Relaxed structures: PdAu4Cu3Sn4

A uniaxial stress strained PdAu4Cu3Sn4 along [010]. Positive strain is tensile. Indices refer to the conventional cell of the ordered crystal (C2/m). On the tetragonal axes of the simpler crystal in which Cu and Pd aren't told apart, [010] is of the type <001>. The atoms and the rest of the lattice relaxed, so that the only stress is the imposed one.

PdAu4Cu3Sn4 (C2/m), relaxed in LDA (SIESTA):
{"group": "C2/m", "cell": {"a": 5.691, "b": 12.931, "c": 5.699, "beta": 93.34}, "sites": [["Au", "8j", 0.2377, 0.3678, 0.2595], ["Cu", "2b", 0, 0.5, 0], ["Cu", "2c", 0, 0, 0.5], ["Cu", "2d", 0, 0.5, 0.5], ["Pd", "2a", 0, 0, 0], ["Sn", "8j", 0.2429, 0.157, 0.2454]]}

PdAu4Cu3Sn4 (C2/m), -1.6% uniaxial strain along [010], relaxed in PBE (VASP):
{"group": "C2/m", "cell": {"a": 5.911, "b": 12.978, "c": 5.926, "beta": 93.23}, "sites": [["Au", "8j", 0.2374, 0.3657, 0.2599], ["Cu", "2b", 0, 0.5, 0], ["Cu", "2c", 0, 0, 0.5], ["Cu", "2d", 0, 0.5, 0.5], ["Pd", "2a", 0, 0, 0], ["Sn", "8j", 0.2439, 0.1535, 0.246]]}

PdAu4Cu3Sn4 (C2/m), -1.6% uniaxial strain along [010], relaxed in LDA (SIESTA):
{"group": "C2/m", "cell": {"a": 5.725, "b": 12.723, "c": 5.744, "beta": 93.11}, "sites": [["Au", "8j", 0.2382, 0.368, 0.2596], ["Cu", "2b", 0, 0.5, 0], ["Cu", "2c", 0, 0, 0.5], ["Cu", "2d", 0, 0.5, 0.5], ["Pd", "2a", 0, 0, 0], ["Sn", "8j", 0.2442, 0.1555, 0.2461]]}

PdAu4Cu3Sn4 (C2/m), -0.8% uniaxial strain along [010], relaxed in PBE (VASP):
{"group": "C2/m", "cell": {"a": 5.891, "b": 13.084, "c": 5.903, "beta": 93.3}, "sites": [["Au", "8j", 0.2373, 0.3656, 0.2598], ["Cu", "2b", 0, 0.5, 0], ["Cu", "2c", 0, 0, 0.5], ["Cu", "2d", 0, 0.5, 0.5], ["Pd", "2a", 0, 0, 0], ["Sn", "8j", 0.2434, 0.1542, 0.2456]]}

PdAu4Cu3Sn4 (C2/m), -0.8% uniaxial strain along [010], relaxed in LDA (SIESTA):
{"group": "C2/m", "cell": {"a": 5.708, "b": 12.826, "c": 5.72, "beta": 93.23}, "sites": [["Au", "8j", 0.238, 0.3679, 0.2596], ["Cu", "2b", 0, 0.5, 0], ["Cu", "2c", 0, 0, 0.5], ["Cu", "2d", 0, 0.5, 0.5], ["Pd", "2a", 0, 0, 0], ["Sn", "8j", 0.2436, 0.1562, 0.2456]]}

PdAu4Cu3Sn4 (C2/m), +0.8% uniaxial strain along [010], relaxed in PBE (VASP):
{"group": "C2/m", "cell": {"a": 5.859, "b": 13.295, "c": 5.86, "beta": 93.43}, "sites": [["Au", "8j", 0.2375, 0.3655, 0.2598], ["Cu", "2b", 0, 0.5, 0], ["Cu", "2c", 0, 0, 0.5], ["Cu", "2d", 0, 0.5, 0.5], ["Pd", "2a", 0, 0, 0], ["Sn", "8j", 0.2426, 0.1556, 0.2449]]}

PdAu4Cu3Sn4 (C2/m), +0.8% uniaxial strain along [010], relaxed in LDA (SIESTA):
{"group": "C2/m", "cell": {"a": 5.674, "b": 13.033, "c": 5.681, "beta": 93.43}, "sites": [["Au", "8j", 0.2378, 0.3678, 0.2597], ["Cu", "2b", 0, 0.5, 0], ["Cu", "2c", 0, 0, 0.5], ["Cu", "2d", 0, 0.5, 0.5], ["Pd", "2a", 0, 0, 0], ["Sn", "8j", 0.2426, 0.1577, 0.2449]]}

PdAu4Cu3Sn4 (C2/m), +1.6% uniaxial strain along [010], relaxed in PBE (VASP):
{"group": "C2/m", "cell": {"a": 5.843, "b": 13.4, "c": 5.84, "beta": 93.51}, "sites": [["Au", "8j", 0.2374, 0.3656, 0.2597], ["Cu", "2b", 0, 0.5, 0], ["Cu", "2c", 0, 0, 0.5], ["Cu", "2d", 0, 0.5, 0.5], ["Pd", "2a", 0, 0, 0], ["Sn", "8j", 0.2421, 0.1564, 0.2447]]}

PdAu4Cu3Sn4 (C2/m), +1.6% uniaxial strain along [010], relaxed in LDA (SIESTA):
{"group": "C2/m", "cell": {"a": 5.655, "b": 13.137, "c": 5.666, "beta": 93.6}, "sites": [["Au", "8j", 0.2378, 0.3679, 0.2598], ["Cu", "2b", 0, 0.5, 0], ["Cu", "2c", 0, 0, 0.5], ["Cu", "2d", 0, 0.5, 0.5], ["Pd", "2a", 0, 0, 0], ["Sn", "8j", 0.2421, 0.1585, 0.2447]]}

PdAu4Cu3Sn4 (C2/m), +1.6% uniaxial strain along [010], other dimensions held, relaxed in PBE (VASP):
{"group": "C2/m", "cell": {"a": 5.874, "b": 13.4, "c": 5.881, "beta": 93.42}, "sites": [["Au", "8j", 0.2373, 0.3659, 0.2597], ["Cu", "2b", 0, 0.5, 0], ["Cu", "2c", 0, 0, 0.5], ["Cu", "2d", 0, 0.5, 0.5], ["Pd", "2a", 0, 0, 0], ["Sn", "8j", 0.2422, 0.1559, 0.2449]]}

PdAu4Cu3Sn4 (C2/m), +1.6% uniaxial strain along [010], other dimensions held, relaxed in LDA (SIESTA):
{"group": "C2/m", "cell": {"a": 5.69, "b": 13.137, "c": 5.699, "beta": 93.31}, "sites": [["Au", "8j", 0.2375, 0.3682, 0.26], ["Cu", "2b", 0, 0.5, 0], ["Cu", "2c", 0, 0, 0.5], ["Cu", "2d", 0, 0.5, 0.5], ["Pd", "2a", 0, 0, 0], ["Sn", "8j", 0.2422, 0.1581, 0.2446]]}
